Crystal record: HfZrTi2Se8 (Pm)

This crystal was built from HfZrTi2O8 (Pm; itself made from HfO2 by substitution) by replacing O by Se.

How was it computed?
Structure relaxed by PBEsol in the program VASP. Also run on that structure: the hybrid PBE0 (our DFT code). Relaxed separately: the machine-learned potential MACE-MPA-0+D3(BJ).

Computing times, on virtual CPUs of a shared Intel Xeon (Granite Rapids) server
Method | k-points | One run
PBEsol (VASP) | 4×6×3 | not given
mBJ (VASP) | 4×6×3 | not given
PBE0 (our DFT code) | 3×4×2 | 3 min on 8 CPUs
MACE-MPA-0+D3(BJ) | n/a | under 1 s on 1 CPU
One run is the wall time to compute the 12-atom cell from scratch, at fixed geometry with those k-points, plus any analysis of its bands, orbitals and charges, which differs between methods.

The cell's proportions changed by 26% as it relaxed. The PBE0 k-mesh misses a band edge, which was reached by a step of 0.14 eV along the PBEsol bands.

Where are the atoms?
The crystal is monoclinic (Pm). Its primitive cell in POSCAR format:
HfZrTi2Se8
1.0
6.6635 0 -1.1711
0 3.782 0
-1.4925 0 10.3128
Se Ti Zr Hf
8 2 1 1
Direct
0.6757 0.5 0.9877
0.8155 0 0.2661
0.3255 0 0.2671
0.1986 0.5 0.9919
0.6858 0.5 0.4828
0.8267 0 0.7638
0.2987 0 0.76
0.1731 0.5 0.4808
0.5262 0.5 0.1955
0.9754 0 0.555
0.5207 0.5 0.6899
0.9782 0 0.0593

Hf has 7 Se at 2.64 to 2.93 Å; Zr has 7 Se at 2.66 to 2.95 Å; Ti has 7 Se at 2.54 to 2.86 Å.

What does the calculation predict?
Property | PBEsol | PBE0 | MACE-MPA-0+D3(BJ)
Band gap (eV) | 0.16 | 1.55 | n/a
Formation energy (eV/atom) | −1.137 | n/a | −1.154
Volume per atom (Å³) | 21.11 | n/a | 21.24
Bulk modulus (GPa) | n/a | n/a | 71

The PBEsol gap is so narrow that the bands may be crossed or inverted.

What is known of its stability?
At 0 K, MACE-MPA-0+D3(BJ) finds no imaginary vibration in a supercell of 48 atoms.